Relaxed structures: Sc2O3

A uniaxial stress strained Sc2O3 along [001]. Positive strain is tensile. The atoms and the rest of the lattice relaxed, so that the only stress is the imposed one.

Sc2O3 (C2/m), relaxed in PBEsol (VASP):
{"group": "C2/m", "cell": {"a": 13.176, "b": 3.185, "c": 7.976, "beta": 100.6}, "sites": [["O", "2b", 0, 0.5, 0], ["O", "4i", 0.032, 0.5, 0.6579], ["O", "4i", 0.1266, 0, 0.2793], ["O", "4i", 0.1738, 0, 0.9651], ["O", "4i", 0.2088, 0, 0.6215], ["Sc", "4i", 0.0311, 0, 0.8158], ["Sc", "4i", 0.1355, 0.5, 0.4858], ["Sc", "4i", 0.1917, 0.5, 0.1366]]}

Sc2O3 (C2/m), +1.5% uniaxial strain along [001], relaxed in PBEsol (VASP):
{"group": "C2/m", "cell": {"a": 13.104, "b": 3.181, "c": 8.095, "beta": 100.81}, "sites": [["O", "2b", 0, 0.5, 0], ["O", "4i", 0.0307, 0.5, 0.6577], ["O", "4i", 0.1278, 0, 0.2769], ["O", "4i", 0.1736, 0, 0.9647], ["O", "4i", 0.2078, 0, 0.6196], ["Sc", "4i", 0.0307, 0, 0.8158], ["Sc", "4i", 0.1352, 0.5, 0.4849], ["Sc", "4i", 0.1918, 0.5, 0.1366]]}

Sc2O3 (C2/m), +3% uniaxial strain along [001], relaxed in PBEsol (VASP):
{"group": "C2/m", "cell": {"a": 13.034, "b": 3.178, "c": 8.215, "beta": 100.99}, "sites": [["O", "2b", 0, 0.5, 0], ["O", "4i", 0.0297, 0.5, 0.6576], ["O", "4i", 0.129, 0, 0.2738], ["O", "4i", 0.1735, 0, 0.9638], ["O", "4i", 0.2072, 0, 0.6172], ["Sc", "4i", 0.0304, 0, 0.8155], ["Sc", "4i", 0.1353, 0.5, 0.484], ["Sc", "4i", 0.1914, 0.5, 0.1358]]}

Sc2O3 (C2/m), +4.5% uniaxial strain along [001], relaxed in PBEsol (VASP):
{"group": "C2/m", "cell": {"a": 12.952, "b": 3.18, "c": 8.335, "beta": 101.09}, "sites": [["O", "2b", 0, 0.5, 0], ["O", "4i", 0.0284, 0.5, 0.6574], ["O", "4i", 0.1304, 0, 0.2695], ["O", "4i", 0.1733, 0, 0.9617], ["O", "4i", 0.2066, 0, 0.6138], ["Sc", "4i", 0.03, 0, 0.8145], ["Sc", "4i", 0.1358, 0.5, 0.483], ["Sc", "4i", 0.1902, 0.5, 0.1336]]}

Sc2O3 (C2/m), +4.5% uniaxial strain along [001], other dimensions held, relaxed in PBEsol (VASP):
{"group": "C2/m", "cell": {"a": 13.196, "b": 3.185, "c": 8.335, "beta": 101.07}, "sites": [["O", "2b", 0, 0.5, 0], ["O", "4i", 0.0287, 0.5, 0.6581], ["O", "4i", 0.1295, 0, 0.2701], ["O", "4i", 0.1731, 0, 0.9618], ["O", "4i", 0.2069, 0, 0.6142], ["Sc", "4i", 0.0292, 0, 0.816], ["Sc", "4i", 0.1356, 0.5, 0.4841], ["Sc", "4i", 0.1916, 0.5, 0.1345]]}
